Relaxed structures: Ti2CoCu

In Ti2CoCu, every Ti atom was replaced by Al, Ta or W. Each began in the structure of Ti2CoCu, and the atoms and the lattice relaxed within its symmetry.

Ti2CoCu (P4/mmm), unstable to distortion according to a learned potential, relaxed in PBEsol (GPAW):
{"group": "P4/mmm", "cell": {"a": 2.931, "c": 6.194}, "sites": [["Co", "1c", 0.5, 0.5, 0], ["Cu", "1d", 0.5, 0.5, 0.5], ["Ti", "2g", 0, 0, 0.2378]]}

Ti2CoCu (P4/mmm), unstable to distortion according to a learned potential, relaxed in r2SCAN (GPAW):
{"group": "P4/mmm", "cell": {"a": 2.95, "c": 6.23}, "sites": [["Co", "1c", 0.5, 0.5, 0], ["Cu", "1d", 0.5, 0.5, 0.5], ["Ti", "2g", 0, 0, 0.2391]]}

Al2CoCu (P4/mmm), spin-polarized, relaxed in PBEsol (GPAW):
{"group": "P4/mmm", "cell": {"a": 2.855, "c": 5.956}, "sites": [["Al", "2g", 0, 0, 0.2345], ["Co", "1c", 0.5, 0.5, 0], ["Cu", "1d", 0.5, 0.5, 0.5]]}

Ta2CoCu (P4/mmm), relaxed in PBEsol (GPAW):
{"group": "P4/mmm", "cell": {"a": 2.765, "c": 7.412}, "sites": [["Co", "1c", 0.5, 0.5, 0], ["Cu", "1d", 0.5, 0.5, 0.5], ["Ta", "2g", 0, 0, 0.2374]]}

W2CoCu (P4/mmm), relaxed in PBEsol (GPAW):
{"group": "P4/mmm", "cell": {"a": 2.66, "c": 7.449}, "sites": [["Co", "1c", 0.5, 0.5, 0], ["Cu", "1d", 0.5, 0.5, 0.5], ["W", "2g", 0, 0, 0.2419]]}

W2CoCu (P4/mmm), relaxed in r2SCAN (GPAW):
{"group": "P4/mmm", "cell": {"a": 2.669, "c": 7.497}, "sites": [["Co", "1c", 0.5, 0.5, 0], ["Cu", "1d", 0.5, 0.5, 0.5], ["W", "2g", 0, 0, 0.2419]]}

Al2CoCu (P4/mmm), held on the lattice of Ti2CoCu, spin-polarized, relaxed in PBEsol (GPAW):
{"group": "P4/mmm", "cell": {"a": 2.931, "c": 6.194}, "sites": [["Al", "2g", 0, 0, 0.2299], ["Co", "1c", 0.5, 0.5, 0], ["Cu", "1d", 0.5, 0.5, 0.5]]}
